Computed properties of CoAuPd4Sn6 (P-3m1)

CoAuPd4Sn6 was derived from CoAuCu4Sn6 (P-3m1; itself made from SnCu by substitution) by replacing Cu by Pd.

How was it computed?
Structure relaxed by r2SCAN in the program VASP. Relaxed separately: PBEsol (GPAW) and the machine-learned potential MACE-MPA-0.

Computing times, on virtual CPUs of a shared Intel Xeon server
Method | k-points | One run
r2SCAN (VASP) | 9×9×2 | not given
r2SCAN (GPAW) | 9×9×2 | 5.9 min on 8 CPUs
PBEsol (GPAW) | 9×9×2 | 2.4 min on 8 CPUs
MACE-MPA-0 | n/a | under 1 s on 1 CPU
One run is the wall time to compute the 12-atom cell from scratch, at fixed geometry with those k-points, plus any analysis of its bands, orbitals and charges, which differs between methods.

The properties listed below are for a state with no moment on Co. The density of states is a broadened average over interpolated bands, and can be 20% or more from the value at the Fermi level itself.

Where are the atoms?
The crystal is trigonal (P-3m1). Its primitive cell in POSCAR format:
CoAuPd4Sn6
1.0
4.0601 0 0
-2.0301 3.5162 0
0 0 16.7965
Co Pd Sn Au
1 4 6 1
Direct
0 0 0.5
0 0 0.6569
0 0 0.8246
0 0 0.1754
0 0 0.3431
0.3333 0.6667 0.7405
0.6667 0.3333 0.9089
0.3333 0.6667 0.0911
0.6667 0.3333 0.2595
0.3333 0.6667 0.4306
0.6667 0.3333 0.5694
0 0 0

What does the calculation predict?
Formation energy (eV/atom): r2SCAN gives −0.325, PBEsol gives −0.414, MACE-MPA-0 gives −0.367
Volume per atom (Å³): r2SCAN gives 19.98, PBEsol gives 19.55, MACE-MPA-0 gives 20.60
Bulk modulus (GPa): MACE-MPA-0 gives 90
Density of states within 0.4 eV of E_F (states/eV per atom): r2SCAN gives 0.46, PBEsol gives 0.48

It has no band gap in r2SCAN, and the states at the Fermi level are mainly Co d, Sn p and Pd d.

What is known of its stability?
At 0 K, MACE-MPA-0 finds no imaginary vibration in a supercell of 48 atoms.